Relaxed structures: TaMoN2

The Ta and Mo atoms of TaMoN2 were arranged in different patterns on the sites that they share. All patterns used one cell of 12 atoms with 6 of these sites, and the atoms and the lattice relaxed.

TaMoN2 (Pmm2), Pmm2 order with 17% unlike pairs, relaxed in r2SCAN:
{"group": "Pmm2", "cell": {"a": 2.864, "b": 2.897, "c": 15.081}, "sites": [["Mo", "1a", 0, 0, 0.3331], ["Mo", "1b", 0, 0.5, 0.1692], ["Mo", "1b", 0, 0.5, 0.4952], ["N", "1c", 0.5, 0, 0.1139], ["N", "1c", 0.5, 0, 0.4424], ["N", "1c", 0.5, 0, 0.7766], ["N", "1d", 0.5, 0.5, 0.2776], ["N", "1d", 0.5, 0.5, 0.6101], ["N", "1d", 0.5, 0.5, 0.947], ["Ta", "1a", 0, 0, 0.0041], ["Ta", "1a", 0, 0, 0.6637], ["Ta", "1b", 0, 0.5, 0.8337]]}

TaMoN2 (Pmm2), Pmm2 order with 17% unlike pairs, relaxed in PBEsol:
{"group": "Pmm2", "cell": {"a": 2.848, "b": 2.882, "c": 15.008}, "sites": [["Mo", "1a", 0, 0, 0.333], ["Mo", "1b", 0, 0.5, 0.1696], ["Mo", "1b", 0, 0.5, 0.4952], ["N", "1c", 0.5, 0, 0.1145], ["N", "1c", 0.5, 0, 0.4423], ["N", "1c", 0.5, 0, 0.7764], ["N", "1d", 0.5, 0.5, 0.278], ["N", "1d", 0.5, 0.5, 0.6094], ["N", "1d", 0.5, 0.5, 0.9469], ["Ta", "1a", 0, 0, 0.0042], ["Ta", "1a", 0, 0, 0.6634], ["Ta", "1b", 0, 0.5, 0.8336]]}

TaMoN2 (Pmm2), Pmm2 order with 50% unlike pairs, relaxed in r2SCAN:
{"group": "Pmm2", "cell": {"a": 2.862, "b": 2.904, "c": 5.022}, "sites": [["Mo", "1b", 0, 0.5, 0.5023], ["N", "1c", 0.5, 0, 0.3386], ["N", "1d", 0.5, 0.5, 0.846], ["Ta", "1a", 0, 0, 0.0092]]}

TaMoN2 (Pmm2), Pmm2 order with 50% unlike pairs, relaxed in PBEsol:
{"group": "Pmm2", "cell": {"a": 2.846, "b": 2.888, "c": 4.998}, "sites": [["Mo", "1b", 0, 0.5, 0.503], ["N", "1c", 0.5, 0, 0.3396], ["N", "1d", 0.5, 0.5, 0.8445], ["Ta", "1a", 0, 0, 0.009]]}

TaMoN2 (Pmm2), Pmm2 order with 33% unlike pairs, relaxed in r2SCAN:
{"group": "Pmm2", "cell": {"a": 2.864, "b": 2.9, "c": 15.07}, "sites": [["Mo", "1a", 0, 0, 0.666], ["Mo", "1b", 0, 0.5, 0.1683], ["Mo", "1b", 0, 0.5, 0.5027], ["N", "1c", 0.5, 0, 0.1148], ["N", "1c", 0.5, 0, 0.4467], ["N", "1c", 0.5, 0, 0.7802], ["N", "1d", 0.5, 0.5, 0.2826], ["N", "1d", 0.5, 0.5, 0.6124], ["N", "1d", 0.5, 0.5, 0.947], ["Ta", "1a", 0, 0, 0.0047], ["Ta", "1a", 0, 0, 0.3372], ["Ta", "1b", 0, 0.5, 0.8335]]}

TaMoN2 (Pmm2), Pmm2 order with 33% unlike pairs, relaxed in PBEsol:
{"group": "Pmm2", "cell": {"a": 2.848, "b": 2.885, "c": 14.995}, "sites": [["Mo", "1a", 0, 0, 0.6657], ["Mo", "1b", 0, 0.5, 0.1687], ["Mo", "1b", 0, 0.5, 0.5032], ["N", "1c", 0.5, 0, 0.1151], ["N", "1c", 0.5, 0, 0.4472], ["N", "1c", 0.5, 0, 0.7795], ["N", "1d", 0.5, 0.5, 0.2823], ["N", "1d", 0.5, 0.5, 0.6125], ["N", "1d", 0.5, 0.5, 0.9468], ["Ta", "1a", 0, 0, 0.0046], ["Ta", "1a", 0, 0, 0.3372], ["Ta", "1b", 0, 0.5, 0.8333]]}
